Relaxed structures: Ru5Ni3

In Ru5Ni3, every Ni atom was replaced by Cu or Rh. Each began in the structure of Ru5Ni3, and the atoms and the lattice relaxed within its symmetry.

Ru5Ni3 (Im-3m), spin-polarized, unstable to distortion according to a learned potential, relaxed in r2SCAN+rVV10 (VASP) (doubtful):
{"group": "Im-3m", "cell": {"a": 5.862}, "sites": [["Ni", "6b", 0, 0, 0.5], ["Ru", "2a", 0, 0, 0], ["Ru", "8c", 0.25, 0.25, 0.25]]}

Ru5Rh3 (Im-3m), spin-polarized, unstable to distortion according to a learned potential, relaxed in r2SCAN+rVV10 (VASP) (doubtful):
{"group": "Im-3m", "cell": {"a": 6.117}, "sites": [["Rh", "6b", 0, 0, 0.5], ["Ru", "2a", 0, 0, 0], ["Ru", "8c", 0.25, 0.25, 0.25]]}

Ru5Rh3 (Im-3m), held on the lattice of Ru5Ni3, spin-polarized, relaxed in PBEsol (VASP):
{"group": "Im-3m", "cell": {"a": 5.843}, "sites": [["Rh", "6b", 0, 0, 0.5], ["Ru", "2a", 0, 0, 0], ["Ru", "8c", 0.25, 0.25, 0.25]]}
